Relaxed structures: GaS

Biaxial strain was applied to GaS in the (0001) plane. Positive strain is tensile. The atoms and the rest of the lattice relaxed, so that the only stress is the imposed one.

GaS (P63/mmc), -1.5% biaxial strain in the (0001) plane, relaxed in PBE+D3(BJ):
{"group": "P6_3/mmc", "cell": {"a": 3.537, "c": 15.56}, "sites": [["Ga", "4f", "1/3", "2/3", 0.1714], ["S", "4f", "1/3", "2/3", 0.5998]]}

GaS (P63/mmc), +1.5% biaxial strain in the (0001) plane, relaxed in PBE+D3(BJ):
{"group": "P6_3/mmc", "cell": {"a": 3.644, "c": 15.328}, "sites": [["Ga", "4f", "1/3", "2/3", 0.1701], ["S", "4f", "1/3", "2/3", 0.6008]]}

GaS (P63/mmc), +3% biaxial strain in the (0001) plane, relaxed in PBE+D3(BJ):
{"group": "P6_3/mmc", "cell": {"a": 3.698, "c": 15.201}, "sites": [["Ga", "4f", "1/3", "2/3", 0.1693], ["S", "4f", "1/3", "2/3", 0.6012]]}

GaS (P63/mmc), +3% biaxial strain in the (0001) plane, other dimensions held, relaxed in PBE+D3(BJ):
{"group": "P6_3/mmc", "cell": {"a": 3.698, "c": 15.447}, "sites": [["Ga", "4f", "1/3", "2/3", 0.1704], ["S", "4f", "1/3", "2/3", 0.6032]]}
